Cubic MgMnAu2 from first principles

The starting structure is a calculated one from the Alexandria database (agm002160843).

Method
VASP relaxed the cell in PBEsol, with PBE PAW potentials (Mg, Mn_pv, Au), a 520 eV cutoff, Gaussian smearing of 0.1 eV. That geometry also served for the hybrid HSE06 (VASP) and r2SCAN+SOC (VASP).

Computing times, on virtual CPUs of a shared Intel Xeon server
Method | k-points | One run
PBEsol (VASP) | 9×9×9 | not given
r2SCAN (VASP) | 9×9×9 | not given
r2SCAN+SOC (VASP) | 9×9×9 | not given
TM (VASP) | 9×9×9 | not given
HSE06 (VASP) | 8×8×8 | not given
PBEsol+DMFT (w2dynamics) | 16×16×16 | 6.4 min on 8 CPUs
One run is the wall time to compute the 4-atom cell from scratch, at fixed geometry with those k-points, plus any analysis of its bands, orbitals and charges, which differs between methods. HSE06 (VASP) takes its exact exchange from every second k-point along each axis. DMFT's k-points and times are for primitive cells, which can have fewer atoms, and one run covers its bands and all the iterations of its loop.

PBEsol: This metal's shear constants change too much with the k-mesh or smearing to give. The formation energy's elemental references include antiferromagnetic fcc Mn. HSE06 tends to make a metal's bands too wide and its moments too large, so a GGA is often nearer to measurement. The density of states is a broadened average over interpolated bands, and can be 20% or more from the value at the Fermi level itself. Bulk MgMnAu2 was computed with parallel spins. At its relaxed geometry under PBEsol, the lower of two antiparallel starts ends about 45 meV per magnetic atom higher, and no other order was tried.

Structure
The crystal is cubic (Fm-3m). Its primitive cell in extended XYZ format, in Å:
4
Lattice="0 3.195 3.195 3.195 0 3.195 3.195 3.195 0" pbc="T T T"
Mg 0 0 0
Mn 3.195 3.195 3.195
Au 1.597 1.597 1.597
Au 4.792 4.792 4.792

Stability
At 0 K, PBEsol finds no imaginary vibration at the zone centre.

Properties
Property | Method and value
Formation energy (eV/atom) | PBEsol gives −0.278
Spin moment per atom (μB) | PBEsol gives 1.01, HSE06 gives 1.11, r2SCAN+SOC gives 1.08
Volume per atom (Å³) | PBEsol gives 16.31
Bulk modulus (GPa) | PBEsol gives 115
Density of states at E_F (states/eV per atom) | PBEsol gives 0.44, HSE06 gives 0.28, r2SCAN+SOC gives 0.35
Highest phonon at Γ (cm⁻¹) | PBEsol gives 259

It has no band gap in PBEsol, and the states at the Fermi level are mainly Mn d and Au d. It has none in HSE06 either. r2SCAN in the program VASP disagrees on the formation energy, giving −0.477 eV/atom. Dynamical mean-field theory (PBEsol+DMFT in w2dynamics; U = 6 eV and J = 0.76 eV on Mn d) describes the paramagnet at 600 K. Such results depend on U and J. The paramagnet is a metal whose carriers scatter strongly off the large moments of Mn, so no mass enhancement is given. It has unscreened d moments of up to 3.7 μB.